Relaxed structures: Ba8AuIn2

Films of Ba8AuIn2 with (001) faces were cut to different thicknesses. Each has the bulk's composition, and bare surfaces. Indices refer to the conventional cell of the ordered crystal (C2/m). The in-plane lattice was held at the bulk's, and all atoms relaxed.

The (001) surface of Ba8AuIn2 (C2/m), 15.1 Å film, relaxed in r2SCAN:
22
Lattice="5.9746 0 0 -2.9873 10.638 0 0 0 26.9537" pbc="T T F"
Ba 0 3.101 5.474
Ba 2.987 6.45 6.669
In 2.987 2.74 7.312
Ba 0 9.771 7.798
Ba 0 1.799 9.179
Au 2.987 8.253 9.447
Ba 2.987 4.827 10.141
Ba 0 7.212 11.009
Ba 2.987 1.275 11.879
In 0 3.752 12.202
Ba 2.987 9.198 12.64
Ba 2.987 4.53 14.314
In 0 9.976 14.751
Ba 0 1.815 15.074
Ba 0 6.516 15.945
Ba 2.987 8.901 16.813
Au 2.987 5.475 17.507
Ba 2.987 1.291 17.774
Ba 0 3.957 19.156
In 0 0.351 19.642
Ba 2.987 7.278 20.285
Ba 0 10.628 21.48

The (001) surface of Ba8AuIn2 (C2/m), 15.1 Å film, relaxed in PBEsol:
22
Lattice="5.8708 0 0 -2.9354 10.3156 0 0 0 26.9537" pbc="T T F"
Ba 0 3.081 5.715
Ba 2.935 6.32 6.827
In 2.935 2.679 7.5
Ba 0 9.467 7.898
Ba 0 1.607 9.312
Au 2.935 8.151 9.53
Ba 2.935 4.729 10.234
Ba 0 7.067 11.039
Ba 2.935 1.22 11.89
In 0 3.661 12.22
Ba 2.935 8.882 12.71
Ba 2.935 4.43 14.244
In 0 9.651 14.734
Ba 0 1.777 15.064
Ba 0 6.245 15.915
Ba 2.935 8.584 16.72
Au 2.935 5.161 17.423
Ba 2.935 1.389 17.642
Ba 0 3.846 19.055
In 0 0.318 19.453
Ba 2.935 6.992 20.127
Ba 0 10.231 21.238

The (001) surface of Ba8AuIn2 (C2/m), 22.7 Å film, relaxed in r2SCAN:
33
Lattice="5.9746 0 0 -2.9873 10.638 0 0 0 34.5118" pbc="T T F"
Ba 0 3.774 5.58
Ba 2.987 6.905 6.63
In 2.987 3.246 7.32
Ba 0 10.378 7.396
Ba 0 2.038 9.185
Au 2.987 8.788 9.25
Ba 0 7.336 10
Ba 2.987 4.98 10.296
Ba 2.987 1.228 11.908
In 0 4.051 12.25
Ba 2.987 8.971 12.558
Ba 2.987 4.484 14.236
In 0 10.285 15.011
Ba 0 1.808 15.12
Ba 0 6.62 15.393
Ba 2.987 8.99 16.74
Au 2.987 5.606 17.256
Ba 2.987 2.223 17.771
Ba 0 4.593 19.119
Ba 0 9.405 19.392
In 0 0.928 19.501
Ba 2.987 6.728 20.276
Ba 2.987 2.241 21.954
In 0 7.162 22.262
Ba 2.987 9.985 22.604
Ba 2.987 6.232 24.216
Ba 0 3.876 24.512
Au 2.987 2.424 25.262
Ba 0 9.174 25.327
Ba 0 0.834 27.115
In 2.987 7.966 27.191
Ba 2.987 4.308 27.882
Ba 0 7.438 28.932

The (001) surface of Ba8AuIn2 (C2/m), 22.7 Å film, relaxed in PBEsol:
33
Lattice="5.8708 0 0 -2.9354 10.3156 0 0 0 34.5118" pbc="T T F"
Ba 0 3.829 5.893
Ba 2.935 6.838 6.924
In 2.935 3.249 7.572
Ba 0 10.139 7.625
Ba 0 2.018 9.391
Au 2.935 8.756 9.464
Ba 0 7.176 10.133
Ba 2.935 4.891 10.502
Ba 2.935 1.142 11.969
In 0 4.041 12.382
Ba 2.935 8.636 12.713
Ba 2.935 4.378 14.29
Ba 0 1.8 15.132
In 0 9.96 15.05
Ba 0 6.406 15.486
Ba 2.935 8.75 16.77
Au 2.935 5.436 17.256
Ba 2.935 2.123 17.742
Ba 0 4.467 19.025
Ba 0 9.073 19.38
In 0 0.913 19.461
Ba 2.935 6.495 20.222
Ba 2.935 2.237 21.799
In 0 6.832 22.13
Ba 2.935 9.731 22.543
Ba 2.935 5.982 24.009
Ba 0 3.697 24.379
Au 2.935 2.117 25.048
Ba 0 8.855 25.12
Ba 0 0.734 26.887
In 2.935 7.623 26.94
Ba 2.935 4.035 27.587
Ba 0 7.043 28.619
